Relaxed structures: KNiF3

The amount of O in KNiF3 was varied, by putting it in place of one F atom in cells of 40, 20 and 10 atoms. In each cell the atoms and the lattice relaxed.

KNiF3 (Pm-3m), spin-polarized, not the ground state, relaxed in PBE (VASP):
{"group": "Pm-3m", "cell": {"a": 4.077}, "sites": [["F", "3c", 0, 0.5, 0.5], ["K", "1a", 0, 0, 0], ["Ni", "1b", 0.5, 0.5, 0.5]]}

KNiF3 (Pm-3m), spin-polarized, not the ground state, relaxed in PBE+U (Quantum ESPRESSO):
{"group": "Pm-3m", "cell": {"a": 4.103}, "sites": [["F", "3c", 0, 0.5, 0.5], ["K", "1a", 0, 0, 0], ["Ni", "1b", 0.5, 0.5, 0.5]]}

KNiF3 (Pm-3m), spin-polarized, not the ground state, relaxed in vdW-DF-cx (SIESTA):
{"group": "Pm-3m", "cell": {"a": 4.032}, "sites": [["F", "3c", 0, 0.5, 0.5], ["K", "1a", 0, 0, 0], ["Ni", "1b", 0.5, 0.5, 0.5]]}

O substituting for F in KNiF3 (Pm-3m), 4.17% O, spin-polarized, not the ground state, relaxed in vdW-DF-cx (SIESTA):
{"group": "P4/mmm", "cell": {"a": 8.084, "c": 7.971}, "sites": [["F", "1b", 0, 0, 0.5], ["F", "1c", 0.5, 0.5, 0], ["F", "1d", 0.5, 0.5, 0.5], ["F", "2e", 0, 0.5, 0.5], ["F", "2f", 0, 0.5, 0], ["F", "8s", 0, 0.2498, 0.2525], ["F", "8t", 0.2501, 0.5, 0.2492], ["K", "4j", 0.2529, 0.2529, 0], ["K", "4k", 0.2475, 0.2475, 0.5], ["Ni", "2g", 0, 0, 0.2297], ["Ni", "2h", 0.5, 0.5, 0.2509], ["Ni", "4i", 0, 0.5, 0.2498], ["O", "1a", 0, 0, 0]]}

O substituting for F in KNiF3 (Pm-3m), 16.7% O, spin-polarized, not the ground state, relaxed in PBE (VASP):
{"group": "I4/mmm", "cell": {"a": 5.909, "c": 7.571}, "sites": [["F", "2a", 0, 0, 0], ["F", "8f", 0.25, 0.25, 0.25], ["K", "4c", 0, 0.5, 0], ["Ni", "4e", 0, 0, 0.2661], ["O", "2b", 0, 0, 0.5]]}

O substituting for F in KNiF3 (Pm-3m), 16.7% O, spin-polarized, not the ground state, relaxed in PBE+U (Quantum ESPRESSO) (doubtful):
{"group": "I4/mmm", "cell": {"a": 5.868, "c": 7.997}, "sites": [["F", "2a", 0, 0, 0], ["F", "8f", 0.25, 0.25, 0.25], ["K", "4c", 0, 0.5, 0], ["Ni", "4e", 0, 0, 0.2558], ["O", "2b", 0, 0, 0.5]]}

O substituting for F in KNiF3 (Pm-3m), 16.7% O, spin-polarized, not the ground state, relaxed in vdW-DF-cx (SIESTA):
{"group": "I4/mmm", "cell": {"a": 5.818, "c": 7.526}, "sites": [["F", "2a", 0, 0, 0], ["F", "8f", 0.25, 0.25, 0.25], ["K", "4c", 0, 0.5, 0], ["Ni", "4e", 0, 0, 0.2657], ["O", "2b", 0, 0, 0.5]]}
